Relaxed structures: InGaP2

One point defect at a time was put into InGaP2: In vacancy; P vacancy; Ga-on-P antisite. The perfect cell has 28 atoms. Its lattice was held, and the atoms relaxed.

InGaP2 (R-3m), relaxed in r2SCAN+D3(BJ):
{"group": "R-3m", "cell": {"a": 3.729, "c": 18.323}, "sites": [["Ga", "3a", 0, 0, 0], ["In", "3b", 0, 0, 0.5], ["P", "6c", 0, 0, 0.2575]]}

A neutral In vacancy in InGaP2 (R-3m), 28-atom cell, relaxed in r2SCAN:
{"group": "R-3", "cell": {"a": 9.921, "c": 18.431}, "sites": [["Ga", "3a", 0, 0, 0], ["Ga", "18f", 0.046, 0.2369, 0.6661], ["In", "18f", 0.052, 0.2446, 0.1669], ["P", "6c", 0, 0, 0.2537], ["P", "18f", 0.0465, 0.2455, 0.4046], ["P", "18f", 0.0501, 0.2371, 0.9233]]}

A neutral In vacancy in InGaP2 (R-3m), 28-atom cell, relaxed in PBEsol:
{"group": "R-3", "cell": {"a": 9.865, "c": 18.291}, "sites": [["Ga", "3a", 0, 0, 0], ["Ga", "18f", 0.0462, 0.2371, 0.6661], ["In", "18f", 0.052, 0.2443, 0.167], ["P", "6c", 0, 0, 0.2549], ["P", "18f", 0.047, 0.2445, 0.4049], ["P", "18f", 0.0498, 0.2374, 0.9238]]}

A neutral In vacancy in InGaP2 (R-3m), 28-atom cell, relaxed in r2SCAN+D3(BJ):
{"group": "R-3", "cell": {"a": 9.866, "c": 18.323}, "sites": [["Ga", "3a", 0, 0, 0], ["Ga", "18f", 0.0456, 0.2368, 0.6663], ["In", "18f", 0.0526, 0.245, 0.1668], ["P", "6c", 0, 0, 0.2536], ["P", "18f", 0.0466, 0.2442, 0.4051], ["P", "18f", 0.051, 0.2376, 0.9235]]}

A neutral P vacancy in InGaP2 (R-3m), 28-atom cell, relaxed in r2SCAN:
{"group": "R3", "cell": {"a": 9.921, "c": 18.431}, "sites": [["Ga", "3a", 0, 0, 0.8597], ["Ga", "9b", 0.0395, 0.2355, 0.5239], ["Ga", "9b", 0.1256, 0.7211, 0.8642], ["In", "3a", 0, 0, 0.3576], ["In", "9b", 0.0557, 0.256, 0.0211], ["In", "9b", 0.1453, 0.7133, 0.3569], ["P", "3a", 0, 0, 0.5981], ["P", "9b", 0.0466, 0.2291, 0.2599], ["P", "9b", 0.051, 0.245, 0.7793], ["P", "9b", 0.1377, 0.7149, 0.114], ["P", "9b", 0.1515, 0.7177, 0.6038]]}

A neutral P vacancy in InGaP2 (R-3m), 28-atom cell, relaxed in PBEsol:
{"group": "R3", "cell": {"a": 9.865, "c": 18.291}, "sites": [["Ga", "3a", 0, 0, 0.4294], ["Ga", "9b", 0.0413, 0.2368, 0.0956], ["Ga", "9b", 0.1273, 0.7204, 0.4351], ["In", "3a", 0, 0, 0.9292], ["In", "9b", 0.0555, 0.2531, 0.5933], ["In", "9b", 0.145, 0.7144, 0.9277], ["P", "3a", 0, 0, 0.1691], ["P", "9b", 0.0466, 0.2293, 0.8315], ["P", "9b", 0.0508, 0.244, 0.3514], ["P", "9b", 0.1385, 0.7146, 0.6863], ["P", "9b", 0.1524, 0.7194, 0.1744]]}

A neutral P vacancy in InGaP2 (R-3m), 28-atom cell, relaxed in r2SCAN+D3(BJ):
{"group": "R3", "cell": {"a": 9.866, "c": 18.323}, "sites": [["Ga", "3a", 0, 0, 0.859], ["Ga", "9b", 0.0403, 0.236, 0.524], ["Ga", "9b", 0.1264, 0.7206, 0.864], ["In", "3a", 0, 0, 0.3578], ["In", "9b", 0.0552, 0.254, 0.0215], ["In", "9b", 0.1454, 0.714, 0.3567], ["P", "3a", 0, 0, 0.598], ["P", "9b", 0.0466, 0.2292, 0.2602], ["P", "9b", 0.0513, 0.2448, 0.7794], ["P", "9b", 0.1379, 0.7151, 0.1141], ["P", "9b", 0.1516, 0.7182, 0.6035]]}

A neutral Ga-on-P antisite in InGaP2 (R-3m), 28-atom cell, relaxed in r2SCAN:
{"group": "R3", "cell": {"a": 9.921, "c": 18.431}, "sites": [["Ga", "3a", 0, 0, 0.1637], ["Ga", "3a", 0, 0, 0.8577], ["Ga", "9b", 0.0349, 0.2346, 0.5223], ["Ga", "9b", 0.1086, 0.7284, 0.8579], ["In", "3a", 0, 0, 0.356], ["In", "9b", 0.0618, 0.2542, 0.022], ["In", "9b", 0.1437, 0.7105, 0.3531], ["P", "3a", 0, 0, 0.5956], ["P", "9b", 0.0446, 0.2407, 0.7766], ["P", "9b", 0.0482, 0.2311, 0.261], ["P", "9b", 0.1382, 0.71, 0.1123], ["P", "9b", 0.1583, 0.7253, 0.6036]]}

A neutral Ga-on-P antisite in InGaP2 (R-3m), 28-atom cell, relaxed in PBEsol:
{"group": "R3", "cell": {"a": 9.865, "c": 18.291}, "sites": [["Ga", "3a", 0, 0, 0.4287], ["Ga", "3a", 0, 0, 0.7191], ["Ga", "9b", 0.0376, 0.2358, 0.0941], ["Ga", "9b", 0.1131, 0.7257, 0.4324], ["In", "3a", 0, 0, 0.9266], ["In", "9b", 0.0611, 0.2533, 0.5944], ["In", "9b", 0.1442, 0.7116, 0.9256], ["P", "3a", 0, 0, 0.1672], ["P", "9b", 0.0456, 0.2403, 0.3496], ["P", "9b", 0.0481, 0.23, 0.8306], ["P", "9b", 0.138, 0.7081, 0.6846], ["P", "9b", 0.159, 0.727, 0.1749]]}

A neutral Ga-on-P antisite in InGaP2 (R-3m), 28-atom cell, relaxed in r2SCAN+D3(BJ):
{"group": "R3", "cell": {"a": 9.866, "c": 18.323}, "sites": [["Ga", "3a", 0, 0, 0.1597], ["Ga", "3a", 0, 0, 0.8574], ["Ga", "9b", 0.0359, 0.235, 0.5224], ["Ga", "9b", 0.1099, 0.7275, 0.8587], ["In", "3a", 0, 0, 0.3558], ["In", "9b", 0.0611, 0.2526, 0.0227], ["In", "9b", 0.144, 0.711, 0.3534], ["P", "3a", 0, 0, 0.5957], ["P", "9b", 0.045, 0.2406, 0.7769], ["P", "9b", 0.0479, 0.2306, 0.2605], ["P", "9b", 0.1382, 0.7096, 0.1124], ["P", "9b", 0.1584, 0.7257, 0.6036]]}
